Hf2ZrW3N6 (P3)

This crystal was modelled from HfWN2 (P-6; itself made from TaN by substitution) by replacing 33.3% of the Hf by Zr in an ordered pattern.

r2SCAN: meta-GGA DFT (VASP), gave the structure
PBE: plane-wave DFT (VASP), relaxed for itself
PET-MAD-S 1.6: machine-learned potential, relaxed for itself

Computing times, on virtual CPUs of a shared server
Method | k-points | One run
r2SCAN (VASP) | 7×7×6 | not given
r2SCAN (GPAW) | 7×7×6 | 13 min on 8 CPUs
PBE (VASP) | 7×7×6 | not given
rSCAN (VASP) | 7×7×6 | not given
PET-MAD-S 1.6 | n/a | under 1 s on 1 CPU
One run is the wall time to compute the 12-atom cell from scratch, at fixed geometry with those k-points, plus any analysis of its bands, orbitals and charges, which differs between methods.

The density of states is a broadened average over interpolated bands, and can be 20% or more from the value at the Fermi level itself. The k-mesh alone can make changes of about 3% in the density of states, so its trend here is hardly resolved.

The crystal is trigonal (P3). Its primitive cell in extended XYZ format, in Å:
12
Lattice="2.6229 -4.543 0 2.6229 4.543 0 0 0 5.8433" pbc="T T T"
N 3.577 2.777 5.829
N 3.24 0.057 5.829
N 1.052 1.709 5.829
N 3.617 2.694 2.936
N 3.148 0.064 2.936
N 1.104 1.785 2.936
Zr 2.623 -1.514 1.458
Hf 0 0 2.931
Hf 2.623 -1.514 4.384
W 0 0 5.83
W 2.623 1.514 1.455
W 2.623 1.514 4.39

Formation energy (eV/atom): r2SCAN gives −1.185, PBE gives −1.012, PET-MAD-S 1.6 gives −1.068
Volume per atom (Å³): r2SCAN gives 11.60, PBE gives 11.74, PET-MAD-S 1.6 gives 11.64
Bulk modulus (GPa): PET-MAD-S 1.6 gives 283
Density of states within 0.4 eV of E_F (states/eV per atom): r2SCAN gives 0.15, PBE gives 0.16

It has no band gap in r2SCAN, and the states at the Fermi level are mainly W d.

At 0 K, PET-MAD-S 1.6 finds no imaginary vibration in a supercell of 48 atoms.